Relaxed structures: Pd2GeSi

Films of Pd2GeSi with (100) faces were cut to different thicknesses. Each has the bulk's composition, and bare surfaces. Indices refer to the conventional cell of the ordered crystal (P21). The in-plane lattice was held at the bulk's, and all atoms relaxed.

Pd2GeSi (P21), relaxed in PBEsol (VASP):
{"group": "P2_1", "cell": {"a": 4.963, "b": 4.719, "c": 5.113, "beta": 96.37}, "sites": [["Ge", "2a", 0.1433, 0.139, 0.5773], ["Pd", "2a", 0.1728, 0.3717, 0.0518], ["Pd", "2a", 0.3816, 0.633, 0.6032], ["Si", "2a", 0.3379, 0.8563, 0.0599]]}

The (100) surface of Pd2GeSi (P21), 4.9 Å film, relaxed in PBEsol (VASP):
8
Lattice="4.7187 0 0 0 5.1139 0 0 0 16.5185" pbc="T T F"
Ge 4.058 2.209 6.584
Pd 3.005 4.969 6.948
Si 0.66 4.739 7.394
Pd 1.713 2.426 7.481
Pd 4.073 3.235 9.037
Si 3.02 0.922 9.125
Pd 0.646 0.692 9.571
Ge 1.699 3.452 9.934

The (100) surface of Pd2GeSi (P21), 9.8 Å film, relaxed in PBEsol (VASP):
16
Lattice="4.7187 0 0 0 5.1139 0 0 0 21.4396" pbc="T T F"
Ge 3.976 2.131 6.471
Pd 2.964 4.741 6.917
Si 0.624 4.885 7.39
Pd 1.678 2.111 7.546
Pd 4.12 3.149 8.899
Si 3.101 0.74 9.054
Pd 0.671 0.607 9.837
Ge 1.74 3.348 9.876
Pd 3.031 0.487 11.602
Ge 4.099 2.86 11.564
Si 0.742 0.354 12.386
Pd 1.761 3.059 12.541
Pd 4.038 4.097 13.894
Si 2.984 1.323 14.05
Pd 0.604 1.467 14.523
Ge 1.617 4.077 14.968

The (100) surface of Pd2GeSi (P21), 14.8 Å film, relaxed in PBEsol (VASP):
24
Lattice="4.7187 0 0 0 5.1139 0 0 0 26.3607" pbc="T T F"
Ge 3.952 2.193 6.462
Pd 2.936 4.732 6.898
Si 0.591 4.924 7.334
Pd 1.663 2.13 7.553
Pd 4.115 3.165 8.915
Si 3.103 0.753 9.003
Pd 0.665 0.603 9.807
Ge 1.739 3.361 9.912
Pd 2.997 0.366 11.528
Ge 4.083 2.782 11.479
Si 0.705 0.452 12.347
Pd 1.763 2.752 12.62
Pd 4.123 4.003 13.741
Si 3.065 1.189 14.013
Pd 0.638 1.276 14.833
Ge 1.724 3.973 14.882
Ge 4.098 3.394 16.449
Pd 3.025 1.038 16.554
Si 0.744 0.888 17.358
Pd 1.755 3.59 17.446
Pd 4.023 4.625 18.808
Si 2.95 1.832 19.027
Pd 0.576 2.024 19.463
Ge 1.593 4.563 19.898
